Relaxed structures: TiRu4Al3

One point defect at a time was put into TiRu4Al3: Al vacancy (site 1 of 2); Al vacancy (site 2 of 2); Ti vacancy. The perfect cell has 32 atoms. Its lattice was held, and the atoms relaxed.

A neutral Al vacancy (site 1 of 2) in TiRu4Al3 (I4/mmm), 32-atom cell, relaxed in r2SCAN:
{"group": "I4/mmm", "cell": {"a": 6.018, "c": 23.95}, "sites": [["Al", "2b", 0, 0, 0.5], ["Al", "4d", 0, 0.5, 0.25], ["Al", "4e", 0, 0, 0.1252], ["Al", "4e", 0, 0, 0.3776], ["Al", "8g", 0, 0.5, 0.1253], ["Ru", "16m", 0.246, 0.246, 0.0626], ["Ru", "16m", 0.2485, 0.2485, 0.314], ["Ti", "4c", 0, 0.5, 0], ["Ti", "4e", 0, 0, 0.2495]]}

A neutral Al vacancy (site 1 of 2) in TiRu4Al3 (I4/mmm), 32-atom cell, relaxed in PBEsol:
{"group": "I4/mmm", "cell": {"a": 5.998, "c": 23.878}, "sites": [["Al", "2b", 0, 0, 0.5], ["Al", "4d", 0, 0.5, 0.25], ["Al", "4e", 0, 0, 0.1251], ["Al", "4e", 0, 0, 0.3777], ["Al", "8g", 0, 0.5, 0.125], ["Ru", "16m", 0.2456, 0.2456, 0.0623], ["Ru", "16m", 0.2486, 0.2486, 0.314], ["Ti", "4c", 0, 0.5, 0], ["Ti", "4e", 0, 0, 0.2495]]}

A neutral Al vacancy (site 2 of 2) in TiRu4Al3 (I4/mmm), 32-atom cell, relaxed in r2SCAN:
{"group": "I4mm", "cell": {"a": 6.018, "c": 23.95}, "sites": [["Al", "2a", 0, 0, 0.0021], ["Al", "2a", 0, 0, 0.1241], ["Al", "2a", 0, 0, 0.3771], ["Al", "2a", 0, 0, 0.4959], ["Al", "2a", 0, 0, 0.6257], ["Al", "4b", 0, 0.5, 0.1252], ["Al", "4b", 0, 0.5, 0.25], ["Al", "4b", 0, 0.5, 0.3745], ["Ru", "8c", 0.2401, 0.2401, 0.9346], ["Ru", "8c", 0.2464, 0.2464, 0.8149], ["Ru", "8c", 0.2476, 0.2476, 0.5633], ["Ru", "8c", 0.2483, 0.2483, 0.1868], ["Ti", "2a", 0, 0, 0.2537], ["Ti", "2a", 0, 0, 0.7502], ["Ti", "4b", 0, 0.5, 0.4993]]}

A neutral Al vacancy (site 2 of 2) in TiRu4Al3 (I4/mmm), 32-atom cell, relaxed in PBEsol:
{"group": "I4mm", "cell": {"a": 5.998, "c": 23.878}, "sites": [["Al", "2a", 0, 0, 0.0018], ["Al", "2a", 0, 0, 0.1242], ["Al", "2a", 0, 0, 0.3768], ["Al", "2a", 0, 0, 0.4958], ["Al", "2a", 0, 0, 0.6258], ["Al", "4b", 0, 0.5, 0.125], ["Al", "4b", 0, 0.5, 0.2502], ["Al", "4b", 0, 0.5, 0.3746], ["Ru", "8c", 0.2401, 0.2401, 0.9346], ["Ru", "8c", 0.2459, 0.2459, 0.815], ["Ru", "8c", 0.2476, 0.2476, 0.5632], ["Ru", "8c", 0.2482, 0.2482, 0.1869], ["Ti", "2a", 0, 0, 0.2539], ["Ti", "2a", 0, 0, 0.7504], ["Ti", "4b", 0, 0.5, 0.499]]}

A neutral Ti vacancy in TiRu4Al3 (I4/mmm), 32-atom cell, relaxed in r2SCAN:
{"group": "I4/mmm", "cell": {"a": 6.018, "c": 23.95}, "sites": [["Al", "4c", 0, 0.5, 0], ["Al", "4e", 0, 0, 0.1275], ["Al", "4e", 0, 0, 0.248], ["Al", "4e", 0, 0, 0.3794], ["Al", "8g", 0, 0.5, 0.1242], ["Ru", "16m", 0.2411, 0.2411, 0.0618], ["Ru", "16m", 0.2459, 0.2459, 0.3142], ["Ti", "2b", 0, 0, 0.5], ["Ti", "4d", 0, 0.5, 0.25]]}

A neutral Ti vacancy in TiRu4Al3 (I4/mmm), 32-atom cell, relaxed in PBEsol:
{"group": "I4/mmm", "cell": {"a": 5.998, "c": 23.878}, "sites": [["Al", "4c", 0, 0.5, 0], ["Al", "4e", 0, 0, 0.1273], ["Al", "4e", 0, 0, 0.248], ["Al", "4e", 0, 0, 0.3796], ["Al", "8g", 0, 0.5, 0.1241], ["Ru", "16m", 0.241, 0.241, 0.0617], ["Ru", "16m", 0.2458, 0.2458, 0.3141], ["Ti", "2b", 0, 0, 0.5], ["Ti", "4d", 0, 0.5, 0.25]]}
